Relaxed structures: In3Ga4P7

In In3Ga4P7, one In atom in 6 (site 2 of 3) was replaced by Al, Sn or Pb. All runs used one cell of 28 atoms, in which the atoms and the lattice relaxed.

In3Ga4P7 (P1), relaxed in PBEsol (VASP):
28
Lattice="-6.5878 1.9848 0.0057 0.0001 7.9397 -0.0002 1.2082 3.9702 -11.8982" pbc="T T T"
P -1.271 7.94 -11.292
P -1.271 11.91 -11.292
Ga -1.809 5.955 -10.092
Ga -1.809 9.925 -10.092
P -4.126 5.955 -9.789
P -4.126 9.925 -9.789
In -4.811 7.94 -8.418
In -4.811 11.91 -8.418
P -0.727 5.954 -7.985
P -0.727 9.924 -7.985
Ga -1.221 3.969 -6.75
Ga -1.221 7.939 -6.751
P -3.536 3.969 -6.231
P -3.536 7.939 -6.231
Ga -4.16 5.955 -5.074
Ga -4.16 9.925 -5.074
P 0.063 3.97 -4.745
P 0.063 7.94 -4.745
Ga -0.557 1.985 -3.561
Ga -0.557 5.955 -3.561
P -2.871 5.955 -3.1
P -2.871 9.925 -3.1
In -3.541 3.971 -1.705
In -3.54 7.941 -1.705
P -6.054 3.97 -1.476
P -6.054 7.94 -1.476
In -0.043 3.971 -0.058
In -0.043 7.94 -0.058

Al substituting for In (site 2 of 3) in In3Ga4P7 (P1), 1 in 6, relaxed in PBEsol (VASP):
28
Lattice="-6.5496 1.9744 0.0049 0.0005 7.8993 0.0001 1.2 3.9496 -11.831" pbc="T T T"
In 1.148 3.966 -11.822
P -1.282 7.9 -11.247
P -1.302 11.848 -11.201
Ga -1.795 5.943 -10.011
Ga -1.831 9.855 -10.02
P -4.144 9.778 -9.654
P -4.115 6.018 -9.641
Al -4.77 7.897 -8.376
In -4.777 11.849 -8.374
P -0.585 5.924 -7.969
P -0.717 9.874 -7.941
Ga -1.179 3.968 -6.725
Ga -1.205 7.881 -6.742
P -3.554 7.888 -6.326
P -3.49 3.959 -6.21
Ga -4.135 5.941 -5.082
Ga -4.13 9.857 -5.103
P 0.07 3.954 -4.708
P 0.062 7.895 -4.73
Ga -0.557 1.969 -3.547
Ga -0.549 5.93 -3.519
P -2.863 5.94 -3.102
P -2.868 9.859 -3.117
In -3.534 3.946 -1.728
In -3.528 7.904 -1.687
P -6.036 3.939 -1.46
P -6.03 7.909 -1.419
In -0.042 3.934 -0.022

Sn substituting for In (site 2 of 3) in In3Ga4P7 (P1), 1 in 6, relaxed in PBEsol (VASP):
28
Lattice="-6.6297 2.0116 0.0002 -0.0221 7.9732 0.031 1.1797 3.9368 -11.876" pbc="T T T"
P -1.328 7.944 -11.272
P -1.354 11.921 -11.24
Ga -1.848 5.956 -10.096
Ga -1.852 9.915 -10.053
P -4.18 5.938 -9.785
P -4.193 9.939 -9.747
Sn -4.886 7.925 -8.38
In -4.897 11.927 -8.347
P -0.811 5.972 -7.955
P -0.777 9.951 -7.944
Ga -1.248 3.956 -6.723
Ga -1.245 7.971 -6.705
P -3.567 3.985 -6.22
P -3.569 7.976 -6.188
Ga -4.21 5.963 -5.059
Ga -4.225 9.976 -5.034
P 0.051 3.978 -4.728
P 0.039 7.962 -4.7
Ga -0.567 1.981 -3.551
Ga -0.581 5.963 -3.537
P -2.904 5.988 -3.096
P -2.913 9.959 -3.075
In -3.573 3.982 -1.719
In -3.59 7.967 -1.687
P -6.092 3.995 -1.472
P -6.11 7.982 -1.451
In -0.066 3.965 -0.051
In -0.096 7.961 -0.045

Pb substituting for In (site 2 of 3) in In3Ga4P7 (P1), 1 in 6, relaxed in PBEsol (VASP):
28
Lattice="-6.6408 1.9928 0.0066 -0.0029 7.9619 0.0026 1.2166 3.9766 -11.9607" pbc="T T T"
P -1.255 11.94 -11.373
P -1.273 7.959 -11.338
Ga -1.83 5.954 -10.167
Ga -1.798 9.963 -10.155
P -4.149 5.868 -9.929
P -4.124 10.042 -9.905
Pb -4.863 7.952 -8.464
In -4.866 11.939 -8.433
P -0.887 5.973 -7.998
P -0.743 9.953 -8.024
Ga -1.259 3.965 -6.768
Ga -1.234 7.979 -6.751
P -3.579 3.97 -6.247
P -3.515 7.974 -6.145
Ga -4.195 5.958 -5.074
Ga -4.202 9.967 -5.046
P 0.061 3.978 -4.779
P 0.067 7.965 -4.754
Ga -0.559 1.995 -3.572
Ga -0.569 5.966 -3.598
P -2.879 1.998 -3.092
P -2.887 5.963 -3.108
In -3.556 3.985 -1.695
In -3.571 7.957 -1.718
P -6.082 3.995 -1.49
P -6.097 7.955 -1.524
In -0.053 3.993 -0.084
In -0.048 7.95 -0.118
